Computed properties of Zr2MoRu3Si3 (Amm2)

Zr2MoRu3Si3 was built from Zr2VRu3Si3 (Amm2; itself made from ZrRuSi by substitution) by replacing V by Mo.

The geometry is from PBEsol (GPAW, 550 eV cutoff) under symmetry constraints. Values from the machine-learned potential PET-OMat-S follow a separate relaxation.

Computing times, on virtual CPUs of a shared server
Method | k-points | One run
PBEsol (GPAW) | 8×5×5 | 2.3 min on 4 CPUs
revTPSS (VASP) | 8×5×5 | not given
PET-OMat-S | n/a | under 1 s on 1 CPU
One run is the wall time to compute the 9-atom cell from scratch, at fixed geometry with those k-points, plus any analysis of its bands, orbitals and charges, which differs between methods.

The density of states is a broadened average over interpolated bands, and can be 20% or more from the value at the Fermi level itself.

The crystal is orthorhombic (Amm2). Its primitive cell in POSCAR format:
Zr2MoRu3Si3
1.0
-3.7013 0 0
0 -5.4721 3.324
0 5.4721 3.324
Si Mo Zr Ru
3 1 2 3
Direct
0.5 0.9673 0.9673
0 0.6692 0.3532
0 0.3532 0.6692
0.5 0.58 0.58
0.5 0.4196 0.0147
0.5 0.0147 0.4196
0 0.0063 0.7531
0 0.2365 0.2365
0 0.7531 0.0063

Property | PBEsol | PET-OMat-S
Formation energy (eV/atom) | −0.788 | −0.749
Volume per atom (Å³) | 14.96 | 15.38
Bulk modulus (GPa) | n/a | 200
Density of states at E_F (states/eV per atom) | 0.58 | n/a

It has no band gap in PBEsol, and the states at the Fermi level are mainly Ru d and Mo d.

At 0 K, PET-OMat-S finds it unstable, with imaginary vibration in a supercell of 72 atoms (down to 85i cm⁻¹).